Relaxed structures: TaNbO4

In TaNbO4, every Nb atom was replaced by Ti, V or W. Each began in the structure of TaNbO4, and the atoms and the lattice relaxed within its symmetry.

TaTiO4 (Cmmm), held on the lattice of TaNbO4, relaxed in PBEsol (VASP):
{"group": "Cmmm", "cell": {"a": 6.976, "b": 6.981, "c": 2.876}, "sites": [["O", "4h", 0.2052, 0, 0.5], ["O", "4i", 0, 0.2979, 0], ["Ta", "2a", 0, 0, 0], ["Ti", "2c", 0, 0.5, 0.5]]}
